Relaxed structures: Ti5O2

Films of Ti5O2 with (001) faces were cut to different thicknesses. Each has the bulk's composition, and bare surfaces. The in-plane lattice was held at the bulk's, and all atoms relaxed.

Ti5O2 (C2/c), relaxed in PBEsol:
{"group": "C2/c", "cell": {"a": 12.913, "b": 5.11, "c": 5.564, "beta": 105.37}, "sites": [["O", "8f", 0.1505, 0.2476, 0.2991], ["Ti", "4e", 0, 0.093, 0.25], ["Ti", "8f", 0.1025, 0.4199, 0.9531], ["Ti", "8f", 0.1995, 0.0827, 0.6509]]}

The (001) surface of Ti5O2 (C2/c), 5.4 Å film, relaxed in r2SCAN:
14
Lattice="5.1688 0 0 -2.5844 6.4968 0 0 0 17.8583" pbc="T T F"
Ti -0.307 2.504 7.18
Ti 0.662 5.231 7.26
O -1.204 4.282 7.351
O 1.284 1.586 7.755
Ti -1.877 6.132 7.843
Ti 2.209 3.434 8.073
Ti 3.063 0.95 8.446
Ti -0.479 4.064 9.412
Ti 0.375 1.58 9.786
Ti 1.877 5.379 10.016
O 1.3 3.428 10.103
O 3.789 0.732 10.508
Ti -0.662 6.28 10.599
Ti 2.891 2.51 10.679

The (001) surface of Ti5O2 (C2/c), 5.4 Å film, relaxed in PBEsol:
14
Lattice="5.111 0 0 -2.5555 6.4562 0 0 0 17.8583" pbc="T T F"
Ti -0.306 2.479 7.176
O -1.201 4.246 7.344
Ti 0.652 5.191 7.26
O 1.28 1.569 7.756
Ti -1.861 6.09 7.846
Ti 2.173 3.411 8.079
Ti 3.044 0.943 8.47
Ti -0.489 4.039 9.388
Ti 0.383 1.572 9.78
Ti 1.861 5.349 10.012
O 1.275 3.414 10.102
O 3.756 0.737 10.515
Ti -0.652 6.248 10.598
Ti 2.862 2.503 10.682

The (001) surface of Ti5O2 (C2/c), 8.0 Å film, relaxed in r2SCAN:
21
Lattice="5.1688 0 0 -2.5844 6.4968 0 0 0 20.5399" pbc="T T F"
Ti 0.533 5.164 6.956
Ti -0.381 2.424 7.229
O -1.296 4.201 7.253
Ti -2.02 6.071 7.736
O 1.271 1.517 7.789
Ti 2.13 3.424 8.1
Ti 2.986 0.742 8.593
Ti -0.483 4.309 9.282
Ti 0.376 1.63 9.746
O 1.276 3.478 10.017
Ti 1.987 5.385 10.27
O 3.86 0.795 10.522
Ti 2.96 2.643 10.793
Ti -0.483 6.461 11.258
Ti 0.402 3.531 11.947
Ti 4.715 0.849 12.44
O 3.856 2.755 12.751
Ti 3.148 4.699 12.804
O 1.288 0.072 13.287
Ti 2.203 1.849 13.311
Ti 0.533 5.605 13.584

The (001) surface of Ti5O2 (C2/c), 8.0 Å film, relaxed in PBEsol:
21
Lattice="5.111 0 0 -2.5555 6.4562 0 0 0 20.5399" pbc="T T F"
Ti 0.522 5.138 7.005
Ti -0.38 2.416 7.245
O -1.291 4.183 7.282
O 1.264 1.511 7.786
Ti -1.992 6.043 7.763
Ti 2.103 3.4 8.128
Ti 2.965 0.749 8.597
Ti -0.492 4.281 9.302
Ti 0.389 1.624 9.749
O 1.259 3.459 10.03
Ti 1.955 5.351 10.27
O 3.815 0.787 10.51
Ti 2.944 2.622 10.791
Ti -0.492 6.421 11.238
Ti 0.409 3.497 11.943
Ti 4.659 0.846 12.412
O 3.819 2.735 12.754
Ti 3.119 4.659 12.777
O 1.264 0.063 13.258
Ti 2.175 1.83 13.295
Ti 0.522 5.564 13.535

The (001) surface of Ti5O2 (C2/c), 10.7 Å film, relaxed in r2SCAN:
28
Lattice="5.1688 0 0 -2.5844 6.4968 0 0 0 23.2215" pbc="T T F"
Ti 0.618 5.185 6.959
Ti -0.312 2.437 7.212
O -1.223 4.213 7.235
Ti -1.954 6.074 7.736
O 1.324 1.529 7.799
Ti 2.206 3.426 8.095
Ti 3.037 0.763 8.596
Ti -0.406 4.313 9.254
Ti 0.425 1.645 9.758
O 1.349 3.496 10.019
Ti 2.05 5.427 10.192
O 3.867 0.796 10.514
Ti 3.025 2.663 10.815
Ti -0.448 6.414 11.299
Ti 0.448 3.614 11.922
Ti 4.728 0.868 12.406
O 3.886 2.735 12.707
Ti 3.119 4.601 13.029
O 1.235 0.035 13.202
Ti 2.16 1.886 13.463
Ti 0.406 5.715 13.967
Ti -0.452 2.769 14.625
Ti 0.379 0.105 15.126
O 1.261 2.003 15.422
Ti 1.954 3.954 15.486
Ti 2.896 1.095 16.009
O 1.223 5.815 15.987
Ti -0.618 4.844 16.262

The (001) surface of Ti5O2 (C2/c), 10.7 Å film, relaxed in PBEsol:
28
Lattice="5.111 0 0 -2.5555 6.4562 0 0 0 23.2215" pbc="T T F"
Ti 0.608 5.163 7.016
Ti -0.308 2.432 7.237
O -1.217 4.197 7.269
O 1.318 1.525 7.807
Ti -1.927 6.049 7.766
Ti 2.181 3.405 8.133
Ti 3.014 0.772 8.612
Ti -0.414 4.289 9.28
Ti 0.432 1.644 9.772
O 1.33 3.48 10.04
Ti 2.026 5.392 10.198
O 3.825 0.791 10.512
Ti 2.998 2.646 10.829
Ti -0.443 6.372 11.294
Ti 0.443 3.593 11.927
Ti 4.668 0.864 12.392
O 3.841 2.718 12.71
Ti 3.085 4.573 13.023
O 1.225 0.03 13.181
Ti 2.124 1.865 13.45
Ti 0.414 5.676 13.941
Ti -0.458 2.738 14.61
Ti 0.374 0.104 15.088
O 1.238 1.984 15.415
Ti 1.926 3.916 15.455
Ti 2.863 1.078 15.985
O 1.217 5.768 15.953
Ti -0.608 4.803 16.206

The (001) surface of Ti5O2 (C2/c), 13.4 Å film, relaxed in r2SCAN:
35
Lattice="5.1688 0 0 -2.5844 6.4968 0 0 0 25.9031" pbc="T T F"
Ti 0.567 5.173 6.936
Ti -0.36 2.426 7.209
O -1.27 4.203 7.223
Ti -2.005 6.066 7.721
O 1.28 1.519 7.793
Ti 2.159 3.42 8.084
Ti 2.992 0.748 8.599
Ti -0.447 4.322 9.241
Ti 0.387 1.644 9.751
O 1.31 3.497 9.998
Ti 2.028 5.422 10.202
O 3.843 0.793 10.519
Ti 2.982 2.66 10.807
Ti -0.464 6.428 11.315
Ti 0.397 3.616 11.89
Ti 4.701 0.878 12.427
O 3.84 2.752 12.701
Ti 3.073 4.643 12.952
O 1.255 0.038 13.202
Ti 2.117 1.912 13.476
Ti 0.397 5.671 14.013
Ti -0.464 2.859 14.588
Ti 0.397 0.13 15.096
O 1.259 1.996 15.385
Ti 2.028 3.865 15.701
O 1.31 5.79 15.905
Ti 2.972 1.146 16.152
Ti -0.447 4.965 16.662
Ti 0.408 2.042 17.304
Ti 2.159 5.867 17.819
O 3.864 1.271 18.111
Ti 3.164 3.221 18.182
Ti 2.224 0.364 18.695
O -1.27 5.083 18.68
Ti 0.567 4.114 18.967

The (001) surface of Ti5O2 (C2/c), 13.4 Å film, relaxed in PBEsol:
35
Lattice="5.111 0 0 -2.5555 6.4562 0 0 0 25.9031" pbc="T T F"
Ti 0.554 5.151 6.999
Ti -0.357 2.42 7.242
O -1.264 4.188 7.266
O 1.273 1.515 7.809
Ti -1.978 6.041 7.761
Ti 2.135 3.398 8.13
Ti 2.968 0.757 8.623
Ti -0.453 4.3 9.276
Ti 0.393 1.643 9.773
O 1.291 3.481 10.026
Ti 2.004 5.39 10.215
O 3.801 0.789 10.526
Ti 2.955 2.644 10.829
Ti -0.459 6.388 11.323
Ti 0.392 3.598 11.901
Ti 4.645 0.879 12.424
O 3.796 2.738 12.713
Ti 3.029 4.614 12.952
O 1.241 0.034 13.19
Ti 2.09 1.894 13.479
Ti 0.392 5.631 14.002
Ti -0.459 2.841 14.58
Ti 0.399 0.129 15.074
O 1.246 1.983 15.377
Ti 2.004 3.839 15.688
O 1.291 5.748 15.877
Ti 2.949 1.129 16.13
Ti -0.453 4.929 16.628
Ti 0.413 2.016 17.28
Ti 2.135 5.83 17.773
O 3.829 1.257 18.094
Ti 3.133 3.187 18.142
O -1.264 5.041 18.637
Ti 2.199 0.352 18.661
Ti 0.554 4.077 18.904
